Relaxed structures: GaSb

The outermost plane of Sb on both faces of a (110) film of GaSb was replaced by N, P or As. The film has 12 atoms in its cell. They relaxed, at the in-plane lattice that an earlier step gave it.

A (110) film of GaSb, about 13 Å thick, relaxed in PBE (VASP):
12
Lattice="6.2149 0 0 0 4.3946 0 0 0 23.9865" pbc="T T F"
Sb 1.458 0 6.22
Ga 2.754 2.197 7.017
Ga 0.136 0 8.587
Sb 4.786 2.197 8.741
Sb 1.645 0 10.843
Ga 3.205 2.197 10.943
Ga 0.097 0 13.044
Sb 4.752 2.197 13.143
Sb 1.679 0 15.246
Ga 3.243 2.197 15.399
Ga 5.861 0 16.969
Sb 4.566 2.197 17.767

A (110) film of GaSb, about 13 Å thick, with N for the outermost Sb, relaxed in PBE (VASP):
12
Lattice="6.2149 0 0 0 4.3946 0 0 0 24.5452" pbc="T T F"
Ga 2.289 2.197 7.561
N 1.815 0 7.665
Ga 0.222 0 8.729
Sb 4.762 2.197 8.871
Sb 1.625 0 11.146
Ga 3.27 2.197 11.145
Ga 0.162 0 13.4
Sb 4.733 2.197 13.4
Sb 1.655 0 15.674
Ga 3.33 2.197 15.816
N 4.922 2.197 16.88
Ga 5.397 0 16.984

A (110) film of GaSb, about 13 Å thick, with P for the outermost Sb, relaxed in PBE (VASP):
12
Lattice="6.2149 0 0 0 4.3946 0 0 0 24.5452" pbc="T T F"
P 1.526 0 6.914
Ga 2.593 2.197 7.438
Ga 0.164 0 8.867
Sb 4.805 2.197 8.958
Sb 1.658 0 11.144
Ga 3.238 2.197 11.185
Ga 0.131 0 13.36
Sb 4.766 2.197 13.402
Sb 1.697 0 15.588
Ga 3.271 2.197 15.678
Ga 5.7 0 17.108
P 4.634 2.197 17.631

A (110) film of GaSb, about 13 Å thick, with As for the outermost Sb, relaxed in PBE (VASP):
12
Lattice="6.2149 0 0 0 4.3946 0 0 0 24.5452" pbc="T T F"
As 1.493 0 6.759
Ga 2.643 2.197 7.387
Ga 0.156 0 8.875
Sb 4.799 2.197 8.98
Sb 1.661 0 11.138
Ga 3.232 2.197 11.198
Ga 0.124 0 13.347
Sb 4.768 2.197 13.408
Sb 1.692 0 15.566
Ga 3.264 2.197 15.67
Ga 5.75 0 17.158
As 4.6 2.197 17.786
